Relaxed structures: NbSiC2

In NbSiC2, one C atom in 16 (next to 3 Nb and 1 Si) was replaced by N, P or As. All runs used one cell of 32 atoms, in which the atoms and the lattice relaxed.

N substituting for C (next to 3 Nb and 1 Si) in NbSiC2 (P63mc), 1 in 16, relaxed in LDA:
{"group": "P3m1", "cell": {"a": 6.313, "c": 10.996}, "sites": [["C", "1a", 0, 0, 0.9881], ["C", "1b", "1/3", "2/3", 0.2632], ["C", "1c", "2/3", "1/3", 0.7612], ["C", "3d", 0.0015, 0.5008, 0.9848], ["C", "3d", 0.0076, 0.5038, 0.4899], ["C", "3d", 0.167, 0.334, 0.7616], ["C", "3d", 0.3351, 0.1675, 0.2631], ["N", "1a", 0, 0, 0.4677], ["Nb", "1b", "1/3", "2/3", 0.0674], ["Nb", "1c", "2/3", "1/3", 0.568], ["Nb", "3d", 0.1573, 0.3146, 0.5654], ["Nb", "3d", 0.3352, 0.1676, 0.0663], ["Si", "1a", 0, 0, 0.3052], ["Si", "1a", 0, 0, 0.8067], ["Si", "3d", 0.0015, 0.5007, 0.3132], ["Si", "3d", 0.0019, 0.501, 0.8107]]}

P substituting for C (next to 3 Nb and 1 Si) in NbSiC2 (P63mc), 1 in 16, relaxed in LDA:
{"group": "P3m1", "cell": {"a": 6.328, "c": 11.24}, "sites": [["C", "1a", 0, 0, 0.9715], ["C", "1b", "1/3", "2/3", 0.2637], ["C", "1c", "2/3", "1/3", 0.7663], ["C", "3d", 0.1687, 0.3374, 0.7673], ["C", "3d", 0.344, 0.172, 0.2586], ["C", "3d", 0.5, 0, 0.9899], ["C", "3d", 0.5035, 0.0071, 0.4856], ["Nb", "1b", "1/3", "2/3", 0.07], ["Nb", "1c", "2/3", "1/3", 0.5692], ["Nb", "3d", 0.1794, 0.3587, 0.5779], ["Nb", "3d", 0.3214, 0.1607, 0.0649], ["P", "1a", 0, 0, 0.4656], ["Si", "1a", 0, 0, 0.2551], ["Si", "1a", 0, 0, 0.8068], ["Si", "3d", 0.5004, 0.0008, 0.3138], ["Si", "3d", 0.5008, 0.0016, 0.8165]]}

As substituting for C (next to 3 Nb and 1 Si) in NbSiC2 (P63mc), 1 in 16, relaxed in LDA:
{"group": "P3m1", "cell": {"a": 6.33, "c": 11.301}, "sites": [["As", "1a", 0, 0, 0.4617], ["C", "1a", 0, 0, 0.9707], ["C", "1b", "1/3", "2/3", 0.2638], ["C", "1c", "2/3", "1/3", 0.7663], ["C", "3d", 0.0007, 0.5003, 0.9901], ["C", "3d", 0.1689, 0.3379, 0.769], ["C", "3d", 0.3441, 0.172, 0.258], ["C", "3d", 0.5034, 0.0069, 0.4853], ["Nb", "1b", "1/3", "2/3", 0.0707], ["Nb", "1c", "2/3", "1/3", 0.568], ["Nb", "3d", 0.1827, 0.3654, 0.5815], ["Nb", "3d", 0.3215, 0.1608, 0.0642], ["Si", "1a", 0, 0, 0.247], ["Si", "1a", 0, 0, 0.8072], ["Si", "3d", 0.5004, 0.0008, 0.3136], ["Si", "3d", 0.5011, 0.0021, 0.8173]]}
